Relaxed structures: VO2

A uniaxial stress strained VO2 along [100]. Positive strain is tensile. The atoms and the rest of the lattice relaxed, so that the only stress is the imposed one.

VO2 (P42/mnm), -2% uniaxial strain along [100], spin-polarized, relaxed in PBEsol (Quantum ESPRESSO):
{"group": "Pnnm", "cell": {"a": 4.447, "b": 4.598, "c": 2.81}, "sites": [["O", "4g", 0.2096, 0.8073, 0.5], ["V", "2a", 0, 0, 0]]}

VO2 (P42/mnm), -1% uniaxial strain along [100], spin-polarized, relaxed in PBEsol (Quantum ESPRESSO):
{"group": "Pnnm", "cell": {"a": 4.493, "b": 4.569, "c": 2.807}, "sites": [["O", "4g", 0.2053, 0.8032, 0.5], ["V", "2a", 0, 0, 0]]}

VO2 (P42/mnm), +2% uniaxial strain along [100], other dimensions held, spin-polarized, relaxed in PBEsol (Quantum ESPRESSO):
{"group": "Pnnm", "cell": {"a": 4.538, "b": 4.629, "c": 2.804}, "sites": [["O", "4g", 0.2043, 0.8035, 0.5], ["V", "2a", 0, 0, 0]]}
